Computed properties of ZrNb4VN6 (R3)

The starting structure is that of NbN (P6_3/mmc), with 1/6 of the Nb replaced by V and 1/6 of the Nb replaced by Zr in one ordered arrangement.

We optimised the atoms and lattice with plane-wave r2SCAN in our DFT code, keeping the symmetry. For comparison we relaxed it with the hybrid HSE06 (our DFT code).

Computing times, on virtual CPUs of a shared AMD EPYC server
Method | k-points | One run
r2SCAN (our DFT code) | 8×8×8 | 1.9 min on 1 CPU
r2SCAN+SOC (our DFT code) | 8×8×8 | 2.6 min on 2 CPUs
HSE06 (our DFT code) | 8×8×8 | 1.7 min on 8 CPUs
HISS (our DFT code) | 8×8×8 | 1.9 min on 8 CPUs
PBEsol+DMFT (w2dynamics) | 8×8×8 | not given
One run is the wall time to compute the 12-atom cell from scratch, at fixed geometry with those k-points, plus any analysis of its bands, orbitals and charges, which differs between methods. DMFT's k-points and times are for primitive cells, which can have fewer atoms, and one run covers its bands and all the iterations of its loop.

The resistivity is only the part that phonons cause in a perfect, ordered crystal, by the Boltzmann equation with harmonic phonons and no thermal expansion. In tests, half of 74 compounds measured 1.1 to 2 times r2SCAN's value, or 1.2 to 2.1 times PBEsol's, in part from their defects. A quarter measured more, carbides often several times as much, and a few about a third less than was computed. The mean over directions is the inverse of the mean conductivity, and is near a polycrystal's value. HSE06 tends to make a metal's bands too wide and its moments too large, so a GGA is often nearer to measurement.

The crystal is trigonal (R3). Its primitive cell in fractional coordinates:
a, b, c = 6.255, 6.255, 6.255 Å; α, β, γ = 48.66°, 48.66°, 48.66°
N 0.1637 0.5089 0.828
N 0.3425 0.6606 0.9964
N 0.5089 0.828 0.1637
N 0.6606 0.9964 0.3425
N 0.828 0.1637 0.5089
N 0.9964 0.3425 0.6606
V 0.7501 0.7501 0.7501
Zr 0.0833 0.0833 0.0833
Nb 0.2496 0.9163 0.584
Nb 0.584 0.2496 0.9163
Nb 0.4167 0.4167 0.4167
Nb 0.9163 0.584 0.2496

Property | Method and value
Formation energy (eV/atom) | r2SCAN gives −1.366, HSE06 gives −1.308
Volume per atom (Å³) | r2SCAN gives 10.55, HSE06 gives 10.35
Resistivity from phonons at 300 K (mean over directions), in μΩ cm | r2SCAN gives 50.0

It has no band gap in r2SCAN, and the states at the Fermi level are mainly Nb d and V d. It has none in HSE06 or HISS either. PBEsol in our DFT code disagrees on the resistivity from phonons at 300 K (mean over directions), giving 33.3 μΩ cm. VdW-DF2 in the program VASP disagrees on the volume per atom, giving 11.32 Å³. Dynamical mean-field theory (PBEsol+DMFT in w2dynamics; U = 3.1 eV and J = 0.48 eV on Nb d; U = 5.8 eV and J = 0.64 eV on V d; a static U of 6 eV on N p) describes the paramagnet at 600 K. Such results depend on U and J, and some true Mott insulators stay metals. The paramagnet is a Fermi liquid. It has a mass enhancement of 1.2 and no large unscreened d moment.

At 0 K, r2SCAN finds no imaginary vibration in a supercell of 96 atoms.